Relaxed structures: Na2CrF4

In Na2CrF4, one F atom in 16 (3-fold site) was replaced by O or Br. All runs used one cell of 28 atoms, in which the atoms and the lattice relaxed.

Na2CrF4 (P21/c), spin-polarized, relaxed in HSE06:
{"group": "P2_1/c", "cell": {"a": 3.384, "b": 9.515, "c": 5.682, "beta": 93.62}, "sites": [["Cr", "2a", 0, 0, 0], ["F", "4e", 0.006, 0.1924, 0.1319], ["F", "4e", 0.4301, 0.5477, 0.7407], ["Na", "4e", 0.4853, 0.6811, 0.0758]]}

Na2CrF4 (P21/c), spin-polarized, relaxed in PBEsol:
{"group": "P2_1/c", "cell": {"a": 3.388, "b": 9.363, "c": 5.69, "beta": 93.7}, "sites": [["Cr", "2a", 0, 0, 0], ["F", "4e", 0.0116, 0.1935, 0.1279], ["F", "4e", 0.4164, 0.5497, 0.7418], ["Na", "4e", 0.481, 0.6819, 0.0815]]}

Na2CrF4 (P21/c), spin-polarized, relaxed in r2SCAN:
{"group": "P2_1/c", "cell": {"a": 3.363, "b": 9.337, "c": 5.643, "beta": 92.97}, "sites": [["Cr", "2a", 0, 0, 0], ["F", "4e", 0.0085, 0.1954, 0.1311], ["F", "4e", 0.4263, 0.5491, 0.7417], ["Na", "4e", 0.4858, 0.6823, 0.0793]]}

O substituting for F (3-fold site) in Na2CrF4 (P21/c), 1 in 16, spin-polarized, relaxed in HSE06:
28
Lattice="-3.0771 -0.0037 -5.6609 6.598 0.0174 0.066 -0.025 -9.5826 0.0077" pbc="T T T"
Cr 3.493 -9.538 -5.57
Na 1.869 -3.155 -5.307
Na -1.48 -3.035 -5.215
F 0.179 -7.751 -4.898
F 3.463 -7.67 -4.854
F -1.091 -5.231 -4.277
F -1.756 -0.438 -4.239
F 1.557 -0.429 -4.234
F 1.753 -5.186 -3.863
F 3.391 -2.973 -3.559
F 0.135 -2.992 -3.523
Na -1.525 -7.876 -3.228
Na 1.768 -7.833 -3.216
Cr 0.001 -4.767 -2.749
Cr 3.454 -4.758 -2.709
Na 1.719 -1.712 -2.403
Na 5.023 -1.811 -2.325
F 0.074 -6.606 -2.121
F 3.366 -6.609 -2.02
O 5.076 -4.38 -1.677
F 1.942 -9.118 -1.354
F 1.302 -4.351 -1.376
F 5.234 -9.104 -1.301
F 3.312 -1.861 -0.694
F 0.05 -1.794 -0.728
Na 1.676 -6.55 -0.418
Na 4.951 -6.426 -0.355
Cr 3.304 -0.003 0.025

O substituting for F (3-fold site) in Na2CrF4 (P21/c), 1 in 16, spin-polarized, relaxed in PBEsol:
28
Lattice="-3.0731 0.0085 -5.6671 6.5837 0.0231 0.0692 -0.0338 -9.4575 0.033" pbc="T T T"
Cr 3.472 -9.393 -5.546
Na 1.843 -3.09 -5.267
Na -1.485 -2.981 -5.186
F 0.183 -7.635 -4.901
F 3.452 -7.548 -4.847
F -1.073 -5.164 -4.29
F -1.81 -0.429 -4.229
F 1.503 -0.433 -4.229
F 1.769 -5.112 -3.843
F 0.122 -2.921 -3.513
F 3.378 -2.915 -3.527
Na -1.522 -7.757 -3.236
Na 1.764 -7.722 -3.216
Cr -0.006 -4.697 -2.747
Cr 3.449 -4.682 -2.69
Na 1.705 -1.69 -2.372
Na 5.003 -1.754 -2.301
F 0.067 -6.53 -2.109
F 3.369 -6.515 -2.015
O 5.033 -4.306 -1.685
F 1.276 -4.274 -1.364
F 1.981 -8.989 -1.346
F 5.261 -8.965 -1.286
F 0.031 -1.777 -0.698
F 3.296 -1.842 -0.674
Na 1.668 -6.468 -0.43
Na 4.942 -6.355 -0.352
Cr 3.297 -0.005 0.026

O substituting for F (3-fold site) in Na2CrF4 (P21/c), 1 in 16, spin-polarized, relaxed in r2SCAN:
28
Lattice="-3.0761 0.0035 -5.6394 6.5618 0.018 0.0842 -0.0262 -9.4251 0.0205" pbc="T T T"
Cr 3.455 -9.373 -5.516
Na 1.831 -3.08 -5.239
Na -1.488 -2.974 -5.171
F 0.17 -7.597 -4.861
F 3.432 -7.514 -4.804
F -1.093 -5.148 -4.269
F -1.774 -0.435 -4.211
F 1.524 -0.432 -4.2
F 1.743 -5.116 -3.843
F 0.131 -2.91 -3.513
F 3.359 -2.895 -3.519
Na -1.527 -7.73 -3.221
Na 1.751 -7.695 -3.196
Cr -0.003 -4.686 -2.737
Cr 3.427 -4.674 -2.673
Na 1.703 -1.69 -2.362
Na 4.989 -1.767 -2.283
F 0.066 -6.521 -2.093
F 3.35 -6.52 -1.99
O 5.03 -4.289 -1.646
F 1.301 -4.267 -1.364
F 1.938 -8.957 -1.338
F 5.212 -8.945 -1.276
F 3.284 -1.852 -0.68
F 0.04 -1.787 -0.717
Na 1.661 -6.453 -0.422
Na 4.92 -6.331 -0.333
Cr 3.284 -0.005 0.034

Br substituting for F (3-fold site) in Na2CrF4 (P21/c), 1 in 16, spin-polarized, relaxed in HSE06:
28
Lattice="-2.9298 -0.0344 -5.6728 6.9031 -0.0617 -0.2729 0.0896 -9.9145 -0.105" pbc="T T T"
Cr -2.793 -9.861 -5.758
Na -1.412 -3.447 -5.402
F 4.059 -8.133 -5.232
Na 2.083 -2.655 -5.211
F 0.506 -8.134 -5.137
F -1.029 -5.529 -4.393
F 1.816 -0.536 -4.445
F 2.318 -5.89 -4.329
F -1.549 -0.439 -4.275
F 3.806 -3.359 -3.987
F 0.394 -3.175 -3.815
Na 2.137 -8.127 -3.458
Na -1.229 -8.113 -3.352
Cr 3.739 -5.179 -3.186
Cr 0.432 -5.06 -3.118
Na 5.188 -1.797 -2.708
F 3.786 -6.97 -2.35
Na 1.664 -1.718 -2.432
F 0.42 -6.909 -2.339
F 1.815 -4.544 -1.762
F 2.08 -9.419 -1.563
F 5.605 -9.384 -1.628
Br 5.417 -4.46 -1.463
F 3.488 -1.739 -1.035
F 0.096 -1.707 -0.787
Na 5.283 -7.122 -0.633
Na 1.921 -6.732 -0.623
Cr 3.477 -9.896 -0.254

Br substituting for F (3-fold site) in Na2CrF4 (P21/c), 1 in 16, spin-polarized, relaxed in PBEsol:
28
Lattice="-2.9761 -0.023 -5.7217 6.8731 -0.0673 -0.2025 0.0984 -9.7094 -0.0913" pbc="T T T"
Cr 0.476 -9.729 -5.886
Na -1.426 -3.313 -5.369
F 4.036 -7.94 -5.284
F 0.454 -7.931 -5.157
Na 2.031 -2.597 -5.178
F -1.005 -5.414 -4.413
F 1.67 -0.498 -4.379
F 2.325 -5.759 -4.337
F -1.639 -0.432 -4.331
F 3.712 -3.246 -3.89
F 0.306 -3.062 -3.768
Na 2.09 -8.002 -3.466
Na -1.263 -7.887 -3.425
Cr 3.68 -5.071 -3.148
Cr 0.38 -4.922 -3.098
Na 5.199 -1.718 -2.634
F 3.754 -6.865 -2.365
F 0.409 -6.752 -2.352
Na 1.704 -1.797 -2.381
F 1.718 -4.374 -1.738
F 5.68 -9.228 -1.641
F 2.126 -9.241 -1.519
Br 5.297 -4.377 -1.429
F 3.442 -1.753 -0.903
F 0.095 -1.728 -0.75
Na 5.272 -7.012 -0.625
Na 1.911 -6.585 -0.632
Cr 0.163 -9.638 -0.107

Br substituting for F (3-fold site) in Na2CrF4 (P21/c), 1 in 16, spin-polarized, relaxed in r2SCAN:
28
Lattice="-3.062 -0.029 -5.7281 6.7503 -0.0658 -0.0358 0.0914 -9.7731 -0.0963" pbc="T T T"
Cr 0.341 -9.772 -5.84
Na -1.455 -3.307 -5.387
F 0.31 -7.963 -5.097
F 3.83 -7.995 -5.116
Na 1.92 -2.544 -5.09
F -1.134 -5.414 -4.385
F 1.558 -0.475 -4.303
F -1.72 -0.444 -4.304
F 2.152 -5.844 -4.219
F 3.535 -3.252 -3.759
F 0.199 -3.053 -3.692
Na -1.356 -7.993 -3.406
Na 1.958 -8.043 -3.399
Cr 3.538 -5.121 -3.054
Cr 0.278 -4.956 -3.056
Na 5.148 -1.805 -2.514
Na 1.712 -1.822 -2.352
F 3.632 -6.933 -2.264
F 0.266 -6.805 -2.272
F 1.618 -4.423 -1.676
F 2.062 -9.301 -1.489
F 5.519 -9.306 -1.472
Br 5.048 -4.414 -1.207
F 3.366 -1.765 -0.803
F 0.089 -1.752 -0.742
Na 1.852 -6.62 -0.575
Na 5.21 -7.061 -0.541
Cr 0.158 -9.706 -0.103
